Relaxed structures: In6CN2

In In6CN2, a fraction x of the N atoms was replaced by P. Every composition used one cell of 18 atoms with 4 of these sites, and the atoms and the lattice relaxed.

In6CN2 (P-1), relaxed in r2SCAN:
{"group": "P-1", "cell": {"a": 3.462, "b": 6.078, "c": 7.815, "alpha": 99.02, "beta": 90.22, "gamma": 106.35}, "sites": [["C", "1a", 0, 0, 0], ["In", "2i", 0.1372, 0.2702, 0.5323], ["In", "2i", 0.1939, 0.3913, 0.136], ["In", "2i", 0.4691, 0.9344, 0.1934], ["N", "2i", 0.3311, 0.663, 0.6597]]}

In6CN2 (P-1), relaxed in PBEsol:
{"group": "P-1", "cell": {"a": 3.449, "b": 6.06, "c": 7.754, "alpha": 98.94, "beta": 90.17, "gamma": 106.39}, "sites": [["C", "1a", 0, 0, 0], ["In", "2i", 0.1365, 0.27, 0.5333], ["In", "2i", 0.1944, 0.3913, 0.1349], ["In", "2i", 0.469, 0.9354, 0.1943], ["N", "2i", 0.3316, 0.6637, 0.6602]]}

In12C2PN3 (P1), relaxed in PBEsol:
18
Lattice="-5.9003 -1.7598 -0.0748 -0.0145 7.088 -0.0024 1.203 0 -7.7613" pbc="T T T"
C -4.644 -1.729 -7.797
C 1.185 3.509 -7.743
In -2.629 1.777 -6.751
In -2.539 5.332 -6.737
In 0.563 5.304 -6.291
In 0.687 1.776 -6.249
N -3.126 0.071 -5.201
N -3.148 3.49 -5.235
In -1.003 0.172 -4.277
In -0.98 3.404 -4.291
In -3.931 5.295 -3.824
In -3.748 1.786 -3.643
N -1.59 1.78 -2.664
P -1.595 5.33 -2.639
In -5.292 0.016 -1.609
In -5.158 3.557 -1.453
In -2.123 3.388 -0.967
In -2.124 0.153 -0.936

In6CPN (P-1), relaxed in PBEsol:
{"group": "P-1", "cell": {"a": 6.243, "b": 7.235, "c": 8.005, "alpha": 89.92, "beta": 83.71, "gamma": 73.58}, "sites": [["C", "1a", 0, 0, 0], ["C", "1c", 0, 0.5, 0], ["In", "2i", 0.0727, 0.7306, 0.1807], ["In", "2i", 0.0791, 0.2324, 0.1888], ["In", "2i", 0.2395, 0.9019, 0.4812], ["In", "2i", 0.2786, 0.4457, 0.4467], ["In", "2i", 0.371, 0.4275, 0.8768], ["In", "2i", 0.3873, 0.881, 0.8791], ["N", "2i", 0.3416, 0.6547, 0.6681], ["P", "2i", 0.3477, 0.1637, 0.663]]}

In12C2P3N (P1), relaxed in PBEsol:
18
Lattice="-6.0069 -1.8491 -0.1866 0.0042 7.3888 -0.0146 1.075 0.0152 -8.1218" pbc="T T T"
C -4.882 1.918 -8.252
C 1.052 7.348 -8.102
In -2.79 2.002 -7.211
In -2.807 5.411 -7.238
In 0.403 1.862 -6.723
In 0.512 5.551 -6.585
N -3.277 3.708 -5.612
P -3.276 0.013 -5.518
In -1.11 3.698 -4.711
In -0.859 0.001 -4.468
In -4.053 2.062 -3.958
In -4.019 5.328 -3.984
P -1.615 1.894 -2.775
P -1.688 5.504 -2.803
In -5.24 0.017 -1.601
In -5.348 3.68 -1.641
In -2.187 -0.01 -0.955
In -2.088 3.718 -0.899

In6CP2 (P-1), relaxed in r2SCAN:
{"group": "P-1", "cell": {"a": 3.779, "b": 6.442, "c": 8.386, "alpha": 94.42, "beta": 90.07, "gamma": 106.96}, "sites": [["C", "1a", 0, 0, 0], ["In", "2i", 0.1236, 0.2447, 0.547], ["In", "2i", 0.1837, 0.3682, 0.1054], ["In", "2i", 0.463, 0.9245, 0.1793], ["P", "2i", 0.329, 0.6582, 0.6695]]}

In6CP2 (P-1), relaxed in PBEsol:
{"group": "P-1", "cell": {"a": 3.755, "b": 6.365, "c": 8.334, "alpha": 85.9, "beta": 89.99, "gamma": 72.92}, "sites": [["C", "1a", 0, 0, 0], ["In", "2i", 0.1222, 0.7566, 0.5486], ["In", "2i", 0.1846, 0.6305, 0.1061], ["In", "2i", 0.4611, 0.0784, 0.1787], ["P", "2i", 0.3298, 0.3405, 0.6686]]}
